Relaxed structures: SrPd4Si

One point defect at a time was put into SrPd4Si: Si vacancy; Pd vacancy (site 1 of 3). The perfect cell has 24 atoms. Its lattice was held, and the atoms relaxed.

A neutral Si vacancy in SrPd4Si (Pmma), 24-atom cell, relaxed in r2SCAN:
23
Lattice="0 -7.6447 0 7.8958 0 0 0 -3.8223 7.1591" pbc="T T T"
Pd 0.031 -7.645 0.135
Pd 3.917 -7.645 0.135
Pd 1.974 -5.741 0.341
Pd 1.974 -1.903 0.341
Si 5.922 -3.822 1.086
Si 5.922 -7.645 1.383
Pd 4.506 -5.679 2.067
Pd 7.338 -5.679 2.067
Pd 4.506 -1.966 2.067
Pd 7.338 -1.966 2.067
Sr 1.974 -3.822 2.677
Sr 1.974 -7.645 3.001
Sr 5.922 -3.822 4.366
Sr 5.922 -7.645 4.495
Pd 0.508 -9.707 5.092
Pd 3.44 -9.707 5.092
Pd 0.508 -5.583 5.092
Pd 3.44 -5.583 5.092
Si 1.974 -3.822 5.862
Pd 5.922 -9.615 6.808
Pd 5.922 -5.674 6.808
Pd 0.058 -7.645 7.018
Pd 3.889 -7.645 7.018

A neutral Si vacancy in SrPd4Si (Pmma), 24-atom cell, relaxed in PBEsol:
23
Lattice="0 -7.5773 0 7.8306 0 0 0 -3.7886 7.0837" pbc="T T T"
Pd 0.029 -7.577 0.129
Pd 3.886 -7.577 0.129
Pd 1.958 -5.686 0.336
Pd 1.958 -1.891 0.336
Si 5.873 -3.789 1.094
Si 5.873 -7.577 1.389
Pd 4.454 -5.625 2.053
Pd 7.292 -5.625 2.053
Pd 4.454 -1.952 2.053
Pd 7.292 -1.952 2.053
Sr 1.958 -3.789 2.648
Sr 1.958 -7.577 2.972
Sr 5.873 -3.789 4.324
Sr 5.873 -7.577 4.45
Pd 0.491 -9.614 5.029
Pd 3.424 -9.614 5.029
Pd 0.491 -5.54 5.029
Pd 3.424 -5.54 5.029
Si 1.958 -3.789 5.785
Pd 5.873 -9.528 6.731
Pd 5.873 -5.627 6.731
Pd 0.065 -7.577 6.939
Pd 3.85 -7.577 6.939

A neutral Pd vacancy (site 1 of 3) in SrPd4Si (Pmma), 24-atom cell, relaxed in r2SCAN:
{"group": "C2/m", "cell": {"a": 14.318, "b": 7.645, "c": 7.896, "beta": 90.0}, "sites": [["Pd", "2b", 0, 0.5, 0], ["Pd", "2c", 0, 0, 0.5], ["Pd", "2d", 0, 0.5, 0.5], ["Pd", "8j", 0.0237, 0.2441, 0.7575], ["Pd", "8j", 0.1422, 0.2467, 0.4257], ["Pd", "8j", 0.1435, 0.2463, 0.0659], ["Si", "4i", 0.0845, 0, 0.2311], ["Si", "4i", 0.0925, 0.5, 0.25], ["Sr", "4i", 0.1895, 0, 0.7513], ["Sr", "4i", 0.1921, 0.5, 0.7427]]}

A neutral Pd vacancy (site 1 of 3) in SrPd4Si (Pmma), 24-atom cell, relaxed in PBEsol:
{"group": "C2/m", "cell": {"a": 14.167, "b": 7.577, "c": 7.831, "beta": 90.0}, "sites": [["Pd", "2b", 0, 0.5, 0], ["Pd", "2c", 0, 0, 0.5], ["Pd", "2d", 0, 0.5, 0.5], ["Pd", "8j", 0.0243, 0.2449, 0.2428], ["Pd", "8j", 0.1428, 0.2458, 0.5726], ["Pd", "8j", 0.1442, 0.2476, 0.9359], ["Si", "4i", 0.0844, 0, 0.7713], ["Si", "4i", 0.0937, 0.5, 0.7496], ["Sr", "4i", 0.1894, 0, 0.2488], ["Sr", "4i", 0.1925, 0.5, 0.258]]}
